Computed properties of Ru4NiAu (P4/mmm)

Ru4NiAu was modelled from Pt4NiAu (P4/mmm) by replacing Pt by Rh, then replacing Rh by Ru.

Our DFT code relaxed the cell in r2SCAN, with our DFT code's soft PAW datasets, plane waves to 500 eV, Gaussian smearing of 0.1 eV. That geometry also served for AM05+SOC (VASP). A copy was also relaxed with PBEsol (our DFT code).

Computing times, on virtual CPUs of a shared AMD EPYC server
Method | k-points | One run
r2SCAN (our DFT code) | 13×13×3 | 59 s on 1 CPU
PBEsol (our DFT code) | 13×13×3 | 52 s on 1 CPU
AM05+SOC (VASP) | 13×13×3 | not given
r2SCAN+rVV10 (our DFT code) | 13×13×3 | 45 s on 1 CPU
One run is the wall time to compute the 6-atom cell from scratch, at fixed geometry with those k-points, plus any analysis of its bands, orbitals and charges, which differs between methods.

r2SCAN tends to overstate a metal's moments. The density of states is a broadened average over interpolated bands, and can be 20% or more from the value at the Fermi level itself. The spins were started parallel, and another order may lie lower.

The crystal is tetragonal (P4/mmm). Its primitive cell in POSCAR format:
Ru4NiAu
1.0
2.7129 0 0
0 2.7129 0
0 0 11.2589
Ni Ru Au
1 4 1
Direct
0 0 0
0 0 0.3087
0 0 0.6913
0.5 0.5 0.1576
0.5 0.5 0.8424
0.5 0.5 0.5

At 0 K, r2SCAN finds no imaginary vibration at the zone centre. In r2SCAN it is unstable against its elements.

Formation energy (eV/atom): r2SCAN gives 0.206, PBEsol gives 0.192
Spin moment per atom (μB): r2SCAN gives 0.18, PBEsol gives 0.08, AM05+SOC gives 0.06
Volume per atom (Å³): r2SCAN gives 13.81, PBEsol gives 13.57
Bulk modulus (GPa): PBEsol gives 267
Density of states at E_F (states/eV per atom): r2SCAN gives 1.04, PBEsol gives 1.19, AM05+SOC gives 1.23
Shear modulus (GPa): PBEsol gives 127

It has no band gap in r2SCAN, and the states at the Fermi level are mainly Ru d. With 17×17×4 k-points in place of 13×13×3, r2SCAN gives a spin moment per atom of 0.14 μB. The machine-learned potential MACE-MPA-0 disagrees on the bulk modulus, giving 192 GPa. The hybrid HSE06 in our DFT code has no result, as its electronic state failed the program's own checks. The hybrid HISS in our DFT code has no result, as its electronic state failed the program's own checks.